Computed properties of BaPbSn2O6 (I-42m)

This crystal was derived from BaSrHf2O6 (I-42m; itself made from SrHfO3 by substitution) by replacing Sr by Pb, then replacing Hf by Sn.

Method
Quantum ESPRESSO relaxed the cell in PBE, with SPMS 1.0 norm-conserving PBE pseudopotentials, cutoffs of 80 Ry for the orbitals and 320 Ry for the density, and Gaussian smearing of 0.02 eV. A copy was also relaxed with the machine-learned potential SevenNet-0.

Computing times, on virtual CPUs of a shared server
Method | k-points | One run
PBE (Quantum ESPRESSO) | 6×6×6 | 2.1 min on 6 CPUs
SevenNet-0 | n/a | under 1 s on 1 CPU
One run is the wall time to compute the 10-atom cell from scratch, at fixed geometry with those k-points, plus any analysis of its bands, orbitals and charges, which differs between methods.

Spin-orbit coupling is left out of the properties listed below, though the crystal holds Pb.

Structure
The crystal is tetragonal (I-42m). Its primitive cell in JSON:
{"lattice_angstrom": [[-2.9132, 2.9132, 4.1956], [2.9132, -2.9132, 4.1956], [2.9132, 2.9132, -4.1956]], "species": ["O", "O", "O", "O", "O", "O", "Pb", "Ba", "Sn", "Sn"], "fractional": [[0.4669, 0.4669, 0.4176], [0.9507, 0.5331, 0.0], [0.5331, 0.9507, 0.0], [0.0493, 0.0493, 0.5824], [0.5, 0.0, 0.5], [0.0, 0.5, 0.5], [0.5, 0.5, 0.0], [0.0, 0.0, 0.0], [0.25, 0.75, 0.5], [0.75, 0.25, 0.5]]}

Stability
At 0 K, SevenNet-0 finds it unstable, with imaginary vibration at the zone centre (down to 82i cm⁻¹).

Properties
Band gap (eV): PBE gives 1.18
Formation energy (eV/atom): PBE gives −1.725, SevenNet-0 gives −1.827
Volume per atom (Å³): PBE gives 14.24, SevenNet-0 gives 14.36

In PBE the gap is indirect; the valence edge is mainly O p; the conduction edge is mainly Sn s and O p. Local-orbital PBE in the program CP2K disagrees on the band gap, giving 0.88 eV.